Relaxed structures: RbC8

Films of RbC8 with (10-10) faces were cut to different thicknesses. Each has the bulk's composition, and bare surfaces. The in-plane lattice was held at the bulk's, and all atoms relaxed.

RbC8 (P6/mmm), relaxed in PBE (GPAW):
{"group": "P6/mmm", "cell": {"a": 4.971, "c": 5.734}, "sites": [["C", "2c", "1/3", "2/3", 0], ["C", "6l", 0.1667, 0.3334, 0], ["Rb", "1b", 0, 0, 0.5]]}

The (10-10) surface of RbC8 (P6/mmm), 8.6 Å film, relaxed in PBE (GPAW):
18
Lattice="4.9711 0 0 0 5.7338 0 0 0 20.1714" pbc="T T F"
Rb 2.486 2.867 5.479
C 0 0 6.49
C 2.486 0 6.483
C 1.244 0 7.193
C 3.728 0 7.193
C 1.242 0 8.659
C 3.729 0 8.659
C 0 0 9.365
C 2.486 0 9.364
C 0 0 10.807
C 2.486 0 10.806
C 1.243 0 11.512
C 3.728 0 11.512
C 1.242 0 12.979
C 3.729 0 12.979
C 0 0 13.688
C 2.486 0 13.681
Rb 0 2.867 14.693

The (10-10) surface of RbC8 (P6/mmm), 12.9 Å film, relaxed in PBE (GPAW):
27
Lattice="4.9711 0 0 0 5.7338 0 0 0 24.4742" pbc="T T F"
Rb 2.486 2.867 5.302
C 0 0 6.466
C 2.486 0 6.463
C 1.243 0 7.195
C 3.728 0 7.195
C 1.243 0 8.651
C 3.728 0 8.651
C 0 0 9.365
C 2.486 0 9.366
C 0 0 10.801
C 2.486 0 10.8
C 1.245 0 11.519
C 3.726 0 11.519
Rb 0 2.867 12.237
C 1.245 0 12.956
C 3.726 0 12.956
C 0 0 13.674
C 2.486 0 13.674
C 0 0 15.109
C 2.486 0 15.108
C 1.243 0 15.823
C 3.728 0 15.823
C 1.243 0 17.279
C 3.728 0 17.279
C 0 0 18.009
C 2.486 0 18.011
Rb 2.486 2.867 19.172

The (10-10) surface of RbC8 (P6/mmm), 17.2 Å film, relaxed in PBE (GPAW):
36
Lattice="4.9711 0 0 0 5.7338 0 0 0 28.7771" pbc="T T F"
Rb 2.486 2.867 5.284
C 0 0 6.456
C 2.486 0 6.453
C 1.243 0 7.184
C 3.728 0 7.184
C 1.243 0 8.642
C 3.728 0 8.642
C 0 0 9.356
C 2.486 0 9.357
C 0 0 10.794
C 2.486 0 10.795
C 1.245 0 11.51
C 3.726 0 11.51
Rb 0 2.867 11.768
C 1.244 0 12.955
C 3.727 0 12.955
C 0 0 13.665
C 2.486 0 13.665
C 0 0 15.112
C 2.486 0 15.112
C 1.241 0 15.822
C 3.73 0 15.822
Rb 2.486 2.867 17.009
C 1.241 0 17.268
C 3.73 0 17.268
C 0 0 17.982
C 2.486 0 17.983
C 0 0 19.421
C 2.486 0 19.422
C 1.242 0 20.135
C 3.729 0 20.135
C 1.242 0 21.593
C 3.729 0 21.593
C 0 0 22.324
C 2.486 0 22.321
Rb 0 2.867 23.493
